Relaxed structures: Cu2O

In Cu2O, one O atom in 8 was replaced by N, F or Cl. All runs used one cell of 24 atoms, in which the atoms and the lattice relaxed.

Cl substituting for O in Cu2O (Pn-3m), 1 in 8, relaxed in PBEsol (Quantum ESPRESSO):
{"group": "I-43m", "cell": {"a": 8.638}, "sites": [["Cl", "2a", 0, 0, 0], ["Cu", "8c", 0.1443, 0.1443, 0.8557], ["Cu", "24g", 0.1158, 0.1158, 0.3658], ["O", "6b", 0, 0, 0.5], ["O", "8c", 0.2318, 0.2318, 0.2318]]}
